Crystal record: Ti2CrZn (P4/mmm)

The starting structure is a calculated one from the Alexandria database (agm001115838).

Structure relaxed by r2SCAN in our DFT code. Also run on that structure: the hybrid HSE06 (our DFT code). Relaxed separately: PBEsol (our DFT code) and the machine-learned potential PET-OMat-S.

Computing times, on virtual CPUs of a shared AMD EPYC server
Method | k-points | One run
r2SCAN (our DFT code) | 13×13×7 | 32 s on 1 CPU
r2SCAN (VASP) | 13×13×7 | not given
PBEsol (our DFT code) | 13×13×7 | 23 s on 1 CPU
TM (VASP) | 13×13×7 | not given
r2SCAN+rVV10 (our DFT code) | 13×13×7 | 22 s on 1 CPU
HSE06 (our DFT code) | 12×12×7 | 39 s on 6 CPUs
PET-OMat-S | n/a | under 1 s on 1 CPU
One run is the wall time to compute the 4-atom cell from scratch, at fixed geometry with those k-points, plus any analysis of its bands, orbitals and charges, which differs between methods.

The properties listed below are for a state with no moment on Cr. The Fermi velocity is from interpolated bands, which at times puts it 10 to 20% too low. HSE06 tends to make a metal's bands too wide and its moments too large, so a GGA is often nearer to measurement. The density of states is a broadened average over interpolated bands, and can be 20% or more from the value at the Fermi level itself.

data_Ti2CrZn
_symmetry_space_group_name_H-M 'P4/mmm'
_symmetry_Int_Tables_number 123
_cell_length_a 3.085
_cell_length_b 3.085
_cell_length_c 6.141
_cell_angle_alpha 90
_cell_angle_beta 90
_cell_angle_gamma 90
loop_
_atom_site_label
_atom_site_fract_x
_atom_site_fract_y
_atom_site_fract_z
Ti1 0 0 0.2278
Cr1 0.5 0.5 0
Zn1 0.5 0.5 0.5

At 0 K, PBEsol finds no imaginary vibration at the zone centre.

Property | r2SCAN | HSE06 | PBEsol | PET-OMat-S
Formation energy (eV/atom) | −0.078 | n/a | −0.135 | −0.130
Volume per atom (Å³) | 14.62 | n/a | 14.24 | 14.90
Bulk modulus (GPa) | n/a | n/a | 143 | 120
Density of states at E_F (states/eV per atom) | 0.92 | 0.64 | 0.97 | n/a
Shear modulus (GPa) | n/a | n/a | 44 | 33
Debye temperature from elasticity (K) | n/a | n/a | 370 | 323
Highest phonon at Γ (cm⁻¹) | n/a | n/a | 284 | 279
Mean Fermi velocity (10⁵ m/s) | 2.8 | 3.4 | 2.8 | n/a

It has no band gap in r2SCAN, and the states at the Fermi level are mainly Ti d and Cr d. It has none in HSE06 either.